Relaxed structures: SrIr2In2

In SrIr2In2, one In atom in 10 was replaced by Al, Ge or Cd. All runs used one cell of 25 atoms, in which the atoms and the lattice relaxed.

SrIr2In2 (I4/mmm), relaxed in HSE06:
{"group": "I4/mmm", "cell": {"a": 4.491, "c": 11.1}, "sites": [["In", "4d", 0, 0.5, 0.25], ["Ir", "4e", 0, 0, 0.3907], ["Sr", "2a", 0, 0, 0]]}

Al substituting for In in SrIr2In2 (I4/mmm), 1 in 10, relaxed in r2SCAN:
{"group": "I-4", "cell": {"a": 10.007, "c": 11.044}, "sites": [["Al", "2d", 0, 0.5, 0.75], ["In", "2c", 0, 0.5, 0.25], ["In", "8g", 0.1012, 0.8003, 0.751], ["In", "8g", 0.1018, 0.7993, 0.2489], ["Ir", "4e", 0, 0, 0.3901], ["Ir", "8g", 0.0941, 0.311, 0.8853], ["Ir", "8g", 0.0983, 0.3007, 0.106], ["Sr", "2a", 0, 0, 0], ["Sr", "8g", 0.0998, 0.2992, 0.5016]]}

Al substituting for In in SrIr2In2 (I4/mmm), 1 in 10, relaxed in PBEsol:
{"group": "I-4", "cell": {"a": 9.941, "c": 10.987}, "sites": [["Al", "2d", 0, 0.5, 0.75], ["In", "2c", 0, 0.5, 0.25], ["In", "8g", 0.1012, 0.8005, 0.751], ["In", "8g", 0.102, 0.7994, 0.2488], ["Ir", "4e", 0, 0, 0.39], ["Ir", "8g", 0.0942, 0.311, 0.8853], ["Ir", "8g", 0.0983, 0.3007, 0.1062], ["Sr", "2a", 0, 0, 0], ["Sr", "8g", 0.0998, 0.2991, 0.5015]]}

Al substituting for In in SrIr2In2 (I4/mmm), 1 in 10, relaxed in HSE06:
{"group": "I-4", "cell": {"a": 9.987, "c": 11.044}, "sites": [["Al", "2d", 0, 0.5, 0.75], ["In", "2c", 0, 0.5, 0.25], ["In", "8g", 0.1013, 0.8007, 0.7511], ["In", "8g", 0.1016, 0.7991, 0.2489], ["Ir", "4e", 0, 0, 0.3902], ["Ir", "8g", 0.0941, 0.3112, 0.8851], ["Ir", "8g", 0.0982, 0.3009, 0.1055], ["Sr", "2a", 0, 0, 0], ["Sr", "8g", 0.0998, 0.2991, 0.5018]]}

Ge substituting for In in SrIr2In2 (I4/mmm), 1 in 10, relaxed in r2SCAN:
{"group": "I-4", "cell": {"a": 10.064, "c": 10.928}, "sites": [["Ge", "2d", 0, 0.5, 0.75], ["In", "2c", 0, 0.5, 0.25], ["In", "8g", 0.1025, 0.7984, 0.2483], ["In", "8g", 0.1034, 0.8044, 0.7515], ["Ir", "4e", 0, 0, 0.3894], ["Ir", "8g", 0.0914, 0.315, 0.8817], ["Ir", "8g", 0.0981, 0.3012, 0.1038], ["Sr", "2a", 0, 0, 0], ["Sr", "8g", 0.0994, 0.2985, 0.5029]]}

Ge substituting for In in SrIr2In2 (I4/mmm), 1 in 10, relaxed in PBEsol:
{"group": "I-4", "cell": {"a": 9.992, "c": 10.881}, "sites": [["Ge", "2d", 0, 0.5, 0.75], ["In", "2c", 0, 0.5, 0.25], ["In", "8g", 0.1029, 0.7989, 0.248], ["In", "8g", 0.103, 0.804, 0.7515], ["Ir", "4e", 0, 0, 0.3893], ["Ir", "8g", 0.0915, 0.3155, 0.8822], ["Ir", "8g", 0.0981, 0.3011, 0.1045], ["Sr", "2a", 0, 0, 0], ["Sr", "8g", 0.0995, 0.2981, 0.5023]]}

Ge substituting for In in SrIr2In2 (I4/mmm), 1 in 10, relaxed in HSE06:
{"group": "I-4", "cell": {"a": 10.05, "c": 10.916}, "sites": [["Ge", "2d", 0, 0.5, 0.75], ["In", "2c", 0, 0.5, 0.25], ["In", "8g", 0.1023, 0.7983, 0.2482], ["In", "8g", 0.1035, 0.8045, 0.7516], ["Ir", "4e", 0, 0, 0.3895], ["Ir", "8g", 0.0912, 0.3154, 0.8815], ["Ir", "8g", 0.0981, 0.3014, 0.1034], ["Sr", "2a", 0, 0, 0], ["Sr", "8g", 0.0994, 0.2984, 0.5033]]}

Cd substituting for In in SrIr2In2 (I4/mmm), 1 in 10, relaxed in r2SCAN:
{"group": "I-4", "cell": {"a": 10.042, "c": 11.123}, "sites": [["Cd", "2d", 0, 0.5, 0.75], ["In", "2c", 0, 0.5, 0.25], ["In", "8g", 0.0985, 0.8002, 0.2501], ["In", "8g", 0.0988, 0.7973, 0.7492], ["Ir", "4e", 0, 0, 0.3908], ["Ir", "8g", 0.1015, 0.2996, 0.1104], ["Ir", "8g", 0.102, 0.2961, 0.8924], ["Sr", "2a", 0, 0, 0], ["Sr", "8g", 0.0999, 0.3018, 0.5005]]}

Cd substituting for In in SrIr2In2 (I4/mmm), 1 in 10, relaxed in PBEsol:
{"group": "I-4", "cell": {"a": 9.972, "c": 11.065}, "sites": [["Cd", "2d", 0, 0.5, 0.75], ["In", "2c", 0, 0.5, 0.25], ["In", "8g", 0.0985, 0.8004, 0.2499], ["In", "8g", 0.0988, 0.7972, 0.7491], ["Ir", "4e", 0, 0, 0.3906], ["Ir", "8g", 0.1016, 0.2965, 0.8923], ["Ir", "8g", 0.1016, 0.2996, 0.1106], ["Sr", "2a", 0, 0, 0], ["Sr", "8g", 0.0999, 0.3018, 0.5005]]}

Cd substituting for In in SrIr2In2 (I4/mmm), 1 in 10, relaxed in HSE06:
{"group": "I-4", "cell": {"a": 10.024, "c": 11.131}, "sites": [["Cd", "2d", 0, 0.5, 0.75], ["In", "2c", 0, 0.5, 0.25], ["In", "8g", 0.0983, 0.8002, 0.2502], ["In", "8g", 0.0987, 0.7974, 0.7493], ["Ir", "4e", 0, 0, 0.3909], ["Ir", "8g", 0.1015, 0.2997, 0.1103], ["Ir", "8g", 0.1024, 0.2956, 0.8926], ["Sr", "2a", 0, 0, 0], ["Sr", "8g", 0.1, 0.3019, 0.5004]]}
